Relaxed structures: Mo3WS5Se3

Biaxial strain was applied to Mo3WS5Se3 in the (0001) plane. Positive strain is tensile. The atoms and the rest of the lattice relaxed, so that the only stress is the imposed one.

Mo3WS5Se3 (P3m1), -1.6% biaxial strain in the (0001) plane, relaxed in PBE+D3(BJ) (VASP):
{"group": "P3m1", "cell": {"a": 3.145, "c": 24.79}, "sites": [["Mo", "1a", 0, 0, 0.1282], ["Mo", "1c", "2/3", "1/3", 0.3799], ["Mo", "1c", "2/3", "1/3", 0.8764], ["S", "1a", 0, 0, 0.4425], ["S", "1a", 0, 0, 0.939], ["S", "1c", "2/3", "1/3", 0.1908], ["S", "1c", "2/3", "1/3", 0.5593], ["S", "1c", "2/3", "1/3", 0.6867], ["Se", "1a", 0, 0, 0.3098], ["Se", "1a", 0, 0, 0.8063], ["Se", "1c", "2/3", "1/3", 0.0581], ["W", "1a", 0, 0, 0.623]]}

Mo3WS5Se3 (P3m1), -0.8% biaxial strain in the (0001) plane, relaxed in PBE+D3(BJ) (VASP):
{"group": "P3m1", "cell": {"a": 3.17, "c": 24.719}, "sites": [["Mo", "1a", 0, 0, 0.1282], ["Mo", "1c", "2/3", "1/3", 0.3798], ["Mo", "1c", "2/3", "1/3", 0.8764], ["S", "1a", 0, 0, 0.4423], ["S", "1a", 0, 0, 0.9389], ["S", "1c", "2/3", "1/3", 0.1906], ["S", "1c", "2/3", "1/3", 0.5595], ["S", "1c", "2/3", "1/3", 0.6865], ["Se", "1a", 0, 0, 0.3099], ["Se", "1a", 0, 0, 0.8065], ["Se", "1c", "2/3", "1/3", 0.0582], ["W", "1a", 0, 0, 0.6231]]}

Mo3WS5Se3 (P3m1), +0.8% biaxial strain in the (0001) plane, relaxed in PBE+D3(BJ) (VASP):
{"group": "P3m1", "cell": {"a": 3.221, "c": 24.578}, "sites": [["Mo", "1a", 0, 0, 0.1281], ["Mo", "1c", "2/3", "1/3", 0.3798], ["Mo", "1c", "2/3", "1/3", 0.8765], ["S", "1a", 0, 0, 0.4418], ["S", "1a", 0, 0, 0.9386], ["S", "1c", "2/3", "1/3", 0.1902], ["S", "1c", "2/3", "1/3", 0.5599], ["S", "1c", "2/3", "1/3", 0.6862], ["Se", "1a", 0, 0, 0.3102], ["Se", "1a", 0, 0, 0.8069], ["Se", "1c", "2/3", "1/3", 0.0586], ["W", "1a", 0, 0, 0.6231]]}

Mo3WS5Se3 (P3m1), +1.6% biaxial strain in the (0001) plane, relaxed in PBE+D3(BJ) (VASP):
{"group": "P3m1", "cell": {"a": 3.247, "c": 24.509}, "sites": [["Mo", "1a", 0, 0, 0.1281], ["Mo", "1c", "2/3", "1/3", 0.3797], ["Mo", "1c", "2/3", "1/3", 0.8765], ["S", "1a", 0, 0, 0.4416], ["S", "1a", 0, 0, 0.9384], ["S", "1c", "2/3", "1/3", 0.1901], ["S", "1c", "2/3", "1/3", 0.5601], ["S", "1c", "2/3", "1/3", 0.686], ["Se", "1a", 0, 0, 0.3104], ["Se", "1a", 0, 0, 0.8071], ["Se", "1c", "2/3", "1/3", 0.0588], ["W", "1a", 0, 0, 0.6231]]}

Mo3WS5Se3 (P3m1), +1.6% biaxial strain in the (0001) plane, other dimensions held, relaxed in PBE+D3(BJ) (VASP):
{"group": "P3m1", "cell": {"a": 3.247, "c": 24.656}, "sites": [["Mo", "1a", 0, 0, 0.1281], ["Mo", "1c", "2/3", "1/3", 0.3798], ["Mo", "1c", "2/3", "1/3", 0.8764], ["S", "1a", 0, 0, 0.4413], ["S", "1a", 0, 0, 0.938], ["S", "1c", "2/3", "1/3", 0.1897], ["S", "1c", "2/3", "1/3", 0.5604], ["S", "1c", "2/3", "1/3", 0.6857], ["Se", "1a", 0, 0, 0.3108], ["Se", "1a", 0, 0, 0.8075], ["Se", "1c", "2/3", "1/3", 0.0591], ["W", "1a", 0, 0, 0.6231]]}
